Relaxed structures: Cu2CoSnSe4

In Cu2CoSnSe4, every Se atom was replaced by S or Te. Each began in the structure of Cu2CoSnSe4, and the atoms and the lattice relaxed within its symmetry.

Cu2CoSnSe4 (C2), spin-polarized, relaxed in TPSS (VASP):
{"group": "C2", "cell": {"a": 8.048, "b": 11.377, "c": 5.685, "beta": 134.9}, "sites": [["Co", "2a", 0, 0.5006, 0], ["Cu", "2a", 0, 0.9992, 0], ["Cu", "2b", 0, 0.7497, 0.5], ["Se", "4c", 0.234, 0.6168, 0.4971], ["Se", "4c", 0.2378, 0.8834, 0.9704], ["Sn", "2b", 0, 0.2501, 0.5]]}

Cu2CoSnSe4 (C2), spin-polarized, relaxed in PBEsol (SIESTA):
{"group": "C2", "cell": {"a": 7.945, "b": 11.247, "c": 5.598, "beta": 134.69}, "sites": [["Co", "2a", 0, 0.5011, 0], ["Cu", "2a", 0, 0.999, 0], ["Cu", "2b", 0, 0.7498, 0.5], ["Se", "4c", 0.2257, 0.6125, 0.4918], ["Se", "4c", 0.2356, 0.8874, 0.9585], ["Sn", "2b", 0, 0.2502, 0.5]]}

Cu2CoSnS4 (C2), spin-polarized, relaxed in PBEsol (SIESTA):
{"group": "C2", "cell": {"a": 7.502, "b": 10.683, "c": 5.296, "beta": 134.84}, "sites": [["Co", "2a", 0, 0.5005, 0], ["Cu", "2a", 0, 0.9995, 0], ["Cu", "2b", 0, 0.7495, 0.5], ["S", "4c", 0.226, 0.6133, 0.4886], ["S", "4c", 0.238, 0.8868, 0.9625], ["Sn", "2b", 0, 0.2502, 0.5]]}

Cu2CoSnTe4 (C2), spin-polarized, relaxed in TPSS (VASP):
{"group": "C2", "cell": {"a": 8.614, "b": 12.124, "c": 6.086, "beta": 134.89}, "sites": [["Co", "2a", 0, 0.5003, 0], ["Cu", "2a", 0, 0.9996, 0], ["Cu", "2b", 0, 0.7498, 0.5], ["Sn", "2b", 0, 0.2499, 0.5], ["Te", "4c", 0.2306, 0.6151, 0.4974], ["Te", "4c", 0.234, 0.8851, 0.9636]]}

Cu2CoSnTe4 (C2), spin-polarized, relaxed in PBEsol (SIESTA):
{"group": "C2", "cell": {"a": 8.509, "b": 11.925, "c": 6.006, "beta": 134.86}, "sites": [["Co", "2a", 0, 0.4999, 0], ["Cu", "2a", 0, 0.0001, 0], ["Cu", "2b", 0, 0.75, 0.5], ["Sn", "2b", 0, 0.2499, 0.5], ["Te", "4c", 0.2224, 0.6112, 0.4895], ["Te", "4c", 0.2331, 0.8888, 0.9551]]}

Cu2CoSnS4 (C2), held on the lattice of Cu2CoSnSe4, spin-polarized, relaxed in PBE (VASP):
{"group": "C2", "cell": {"a": 8.055, "b": 11.413, "c": 5.688, "beta": 134.84}, "sites": [["Co", "2a", 0, 0.5004, 0], ["Cu", "2a", 0, 0.9994, 0], ["Cu", "2b", 0, 0.7491, 0.5], ["S", "4c", 0.2351, 0.6178, 0.4889], ["S", "4c", 0.2468, 0.8826, 0.9813], ["Sn", "2b", 0, 0.2502, 0.5]]}

Cu2CoSnS4 (C2), held on the lattice of Cu2CoSnSe4, spin-polarized, relaxed in PBEsol (SIESTA):
{"group": "C2", "cell": {"a": 7.946, "b": 11.244, "c": 7.961, "beta": 90.52}, "sites": [["Co", "2a", 0, 0.4995, 0], ["Co", "2b", 0, 0.9995, 0.5], ["Cu", "2a", 0, 0.0005, 0], ["Cu", "2b", 0, 0.5004, 0.5], ["Cu", "4c", 0.25, 0.7504, 0.75], ["S", "4c", 0.0168, 0.8868, 0.7418], ["S", "4c", 0.0168, 0.3868, 0.2418], ["S", "4c", 0.2407, 0.113, 0.483], ["S", "4c", 0.2407, 0.613, 0.983], ["Sn", "4c", 0.25, 0.7499, 0.25]]}
